Relaxed structures: Fe6PtCo

Biaxial strain was applied to Fe6PtCo in the (110) plane. Positive strain is tensile. The atoms and the rest of the lattice relaxed, so that the only stress is the imposed one.

Fe6PtCo (P4/mmm), -3% biaxial strain in the (110) plane, spin-polarized, relaxed in PBEsol (VASP):
{"group": "Cmmm", "cell": {"a": 5.547, "b": 5.967, "c": 5.586}, "sites": [["Co", "2a", 0, 0, 0], ["Fe", "2b", 0, 0.5, 0], ["Fe", "2c", 0, 0.5, 0.5], ["Fe", "8m", 0.25, 0.25, 0.2368], ["Pt", "2d", 0, 0, 0.5]]}

Fe6PtCo (P4/mmm), -1.5% biaxial strain in the (110) plane, spin-polarized, relaxed in PBEsol (VASP):
{"group": "Cmmm", "cell": {"a": 5.633, "b": 5.833, "c": 5.672}, "sites": [["Co", "2a", 0, 0, 0], ["Fe", "2b", 0, 0.5, 0], ["Fe", "2c", 0, 0.5, 0.5], ["Fe", "8m", 0.25, 0.25, 0.2366], ["Pt", "2d", 0, 0, 0.5]]}

Fe6PtCo (P4/mmm), +1.5% biaxial strain in the (110) plane, spin-polarized, relaxed in PBEsol (VASP):
{"group": "Cmmm", "cell": {"a": 5.618, "b": 5.804, "c": 5.845}, "sites": [["Co", "2a", 0, 0, 0], ["Fe", "2b", 0, 0.5, 0], ["Fe", "2c", 0, 0.5, 0.5], ["Fe", "8m", 0.25, 0.25, 0.2362], ["Pt", "2d", 0, 0, 0.5]]}

Fe6PtCo (P4/mmm), +3% biaxial strain in the (110) plane, spin-polarized, relaxed in PBEsol (VASP):
{"group": "Cmmm", "cell": {"a": 5.526, "b": 5.89, "c": 5.932}, "sites": [["Co", "2a", 0, 0, 0], ["Fe", "2b", 0, 0.5, 0], ["Fe", "2c", 0, 0.5, 0.5], ["Fe", "8m", 0.25, 0.25, 0.2359], ["Pt", "2d", 0, 0, 0.5]]}

Fe6PtCo (P4/mmm), +3% biaxial strain in the (110) plane, other dimensions held, spin-polarized, relaxed in PBEsol (VASP):
{"group": "Cmmm", "cell": {"a": 5.718, "b": 5.89, "c": 5.932}, "sites": [["Co", "2a", 0, 0, 0], ["Fe", "2b", 0, 0.5, 0], ["Fe", "2c", 0, 0.5, 0.5], ["Fe", "8m", 0.25, 0.25, 0.2368], ["Pt", "2d", 0, 0, 0.5]]}
